Relaxed structures: La4AgAl

Films of La4AgAl were cut with (110) or (101) faces. Each has the bulk's composition, and bare surfaces. The in-plane lattice was held at the bulk's, and all atoms relaxed.

La4AgAl (P4/mmm), relaxed in r2SCAN+SOC:
{"group": "P4/mmm", "cell": {"a": 3.913, "c": 11.89}, "sites": [["Ag", "1a", 0, 0, 0], ["Al", "1d", 0.5, 0.5, 0.5], ["La", "2g", 0, 0, 0.3542], ["La", "2h", 0.5, 0.5, 0.1505]]}

The (110) surface of La4AgAl (P4/mmm), 10.9 Å film, relaxed in r2SCAN+SOC:
24
Lattice="11.8902 0 0 0 5.5339 0 0 0 21.1543" pbc="T T F"
Al 5.945 0 6.322
La 1.724 0 6.515
La 10.167 0 6.515
Ag 0 2.767 6.484
La 4.368 2.767 6.542
La 7.522 2.767 6.542
La 4.151 0 9.147
La 7.739 0 9.147
Ag 0 0 9.206
La 1.807 2.767 9.151
La 10.083 2.767 9.151
Al 5.945 2.767 9.294
Al 5.945 0 11.86
Ag 0 2.767 11.948
La 1.807 0 12.004
La 10.083 0 12.004
La 4.151 2.767 12.008
La 7.739 2.767 12.008
La 4.368 0 14.612
La 7.522 0 14.612
La 1.724 2.767 14.639
La 10.167 2.767 14.639
Ag 0 0 14.671
Al 5.945 2.767 14.833

The (101) surface of La4AgAl (P4/mmm), 10.9 Å film, relaxed in r2SCAN:
18
Lattice="12.5039 0 0 0 3.9145 0 0 0 22.857" pbc="T T F"
La 6.355 0 6.386
La 0.743 1.957 6.727
Al 4.146 1.957 7.293
Ag 11.557 0 8.417
La 9.06 1.957 8.812
La 2.495 0 9.134
La 5.799 0 9.631
La 0.001 1.957 10.707
Ag 9.994 0 11.429
Al 3.742 1.957 11.429
La 7.483 1.957 12.15
La 1.685 0 13.226
La 4.989 0 13.723
La 10.928 1.957 14.045
Ag 8.431 0 14.44
Al 3.338 1.957 15.564
La 6.742 1.957 16.131
La 1.129 0 16.471

The (101) surface of La4AgAl (P4/mmm), 10.9 Å film, relaxed in PBEsol:
18
Lattice="12.1337 0 0 0 3.844 0 0 0 22.857" pbc="T T F"
La 6.375 0 6.543
La 0.738 1.922 6.782
Al 4.118 1.922 7.374
Ag 11.178 0 8.431
La 8.763 1.922 8.902
La 2.434 0 9.141
La 5.687 0 9.699
La 0.027 1.922 10.67
Ag 9.698 0 11.429
Al 3.631 1.922 11.429
La 7.236 1.922 12.187
La 1.576 0 13.158
La 4.829 0 13.716
La 10.634 1.922 13.955
Ag 8.218 0 14.426
Al 3.144 1.922 15.483
La 6.525 1.922 16.075
La 0.887 0 16.314

The (101) surface of La4AgAl (P4/mmm), 10.9 Å film, relaxed in r2SCAN+SOC:
18
Lattice="12.5174 0 0 0 3.913 0 0 0 22.857" pbc="T T F"
La 6.355 0 6.376
La 0.743 1.957 6.729
Al 4.147 1.957 7.289
Ag 11.569 0 8.419
La 9.071 1.957 8.81
La 2.498 0 9.134
La 5.803 0 9.634
La 12.511 1.957 10.707
Ag 10.005 0 11.429
Al 3.746 1.957 11.429
La 7.499 1.957 12.15
La 1.689 0 13.223
La 4.994 0 13.723
La 10.939 1.957 14.047
Ag 8.44 0 14.438
Al 3.345 1.957 15.568
La 6.749 1.957 16.128
La 1.137 0 16.481
